Relaxed structures: TiW4

Biaxial strain was applied to TiW4 in the (001) plane. Positive strain is tensile. Indices refer to the conventional cell of the ordered crystal (Fmmm). On the cubic axes of the simpler crystal in which Ti and W aren't told apart, (001) is of the type {110}. The atoms and the rest of the lattice relaxed, so that the only stress is the imposed one.

TiW4 (Fmmm), -1.6% biaxial strain in the (001) plane, relaxed in PBEsol (VASP):
{"group": "Fmmm", "cell": {"a": 3.096, "b": 4.407, "c": 22.584}, "sites": [["Ti", "4a", 0, 0, 0], ["W", "8i", 0, 0, 0.2], ["W", "8i", 0, 0, 0.3996]]}

TiW4 (Fmmm), -0.8% biaxial strain in the (001) plane, relaxed in PBEsol (VASP):
{"group": "Fmmm", "cell": {"a": 3.121, "b": 4.442, "c": 22.436}, "sites": [["Ti", "4a", 0, 0, 0], ["W", "8i", 0, 0, 0.2001], ["W", "8i", 0, 0, 0.3995]]}

TiW4 (Fmmm), +0.8% biaxial strain in the (001) plane, relaxed in PBEsol (VASP):
{"group": "Fmmm", "cell": {"a": 3.171, "b": 4.514, "c": 22.138}, "sites": [["Ti", "4a", 0, 0, 0], ["W", "8i", 0, 0, 0.2001], ["W", "8i", 0, 0, 0.3995]]}

TiW4 (Fmmm), +1.6% biaxial strain in the (001) plane, relaxed in PBEsol (VASP):
{"group": "Fmmm", "cell": {"a": 3.196, "b": 4.55, "c": 21.979}, "sites": [["Ti", "4a", 0, 0, 0], ["W", "8i", 0, 0, 0.2001], ["W", "8i", 0, 0, 0.3995]]}

TiW4 (Fmmm), +1.6% biaxial strain in the (001) plane, other dimensions held, relaxed in PBEsol (VASP):
{"group": "Fmmm", "cell": {"a": 3.196, "b": 4.55, "c": 22.29}, "sites": [["Ti", "4a", 0, 0, 0], ["W", "8i", 0, 0, 0.2002], ["W", "8i", 0, 0, 0.3991]]}
